MnNi6Zn (P4/mmm)

The starting structure is a calculated one from the Alexandria database (agm005737061).

How was it computed?
PBEsol: plane-wave DFT (VASP), gave the structure
SevenNet-l3i5: machine-learned potential, relaxed for itself

Computing times, on virtual CPUs of a shared Intel Xeon server
Method | k-points | One run
PBEsol (VASP) | 8×8×11 | not given
r2SCAN (VASP) | 8×8×11 | not given
SevenNet-l3i5 | n/a | under 1 s on 1 CPU
PBEsol+DMFT (w2dynamics) | 12×8×8 | 18 min on 8 CPUs
One run is the wall time to compute the 8-atom cell from scratch, at fixed geometry with those k-points, plus any analysis of its bands, orbitals and charges, which differs between methods. DMFT's k-points and times are for primitive cells, which can have fewer atoms, and one run covers its bands and all the iterations of its loop.

The formation energy's elemental references include antiferromagnetic fcc Mn. The anisotropy is the energy with the spins across an axis, as a mean over such directions, less that with them along it. Here that axis is the crystal's main axis of symmetry. It is the spin-orbit part alone, with no dipolar or shape energy, for a perfectly ordered crystal at 0 K, from the magnetic force theorem on a finer k-mesh than the one listed (in the first method, 13×13×19). In tests on 17 metals, PBEsol gave the measured sign for 16, but came within a factor of two for only 10. Bulk MnNi6Zn was computed with parallel spins. At its relaxed geometry under PBEsol, one antiparallel start ends about 20 meV per magnetic atom higher, and no other order was tried.

Where are the atoms?
The crystal is tetragonal (P4/mmm). Its primitive cell in JSON:
{"lattice_angstrom": [[4.976, 0.0, 0.0], [0.0, 4.976, 0.0], [0.0, 0.0, 3.4954]], "species": ["Mn", "Ni", "Ni", "Ni", "Ni", "Ni", "Ni", "Zn"], "fractional": [[0.0, 0.0, 0.0], [0.0, 0.5, 0.0], [0.5, 0.0, 0.0], [0.248, 0.248, 0.5], [0.752, 0.752, 0.5], [0.752, 0.248, 0.5], [0.248, 0.752, 0.5], [0.5, 0.5, 0.0]]}

What does the calculation predict?
Property | Method and value
Formation energy (eV/atom) | PBEsol gives −0.115, SevenNet-l3i5 gives −0.122
Spin moment per atom (μB) | PBEsol gives 0.68
Volume per atom (Å³) | PBEsol gives 10.82, SevenNet-l3i5 gives 11.15
Magnetocrystalline anisotropy (positive for an easy axis), in meV/atom | PBEsol gives 0.028

It has no band gap in PBEsol, and the states at the Fermi level are mainly Ni d. LDA in the program Quantum ESPRESSO disagrees on the spin moment per atom, giving 0.51 μB. Dynamical mean-field theory (PBEsol+DMFT in w2dynamics; U = 6 eV and J = 0.76 eV on Mn d; U = 8.5 eV and J = 0.93 eV on Ni d) describes the paramagnet at 600 K. Such results depend on U and J. The paramagnet is a metal whose carriers scatter off the localised d electrons of Mn, so no mass enhancement is given. It has unscreened d moments of up to 3.2 μB.

What is known of its stability?
At 0 K, SevenNet-l3i5 finds no imaginary vibration in a supercell of 64 atoms.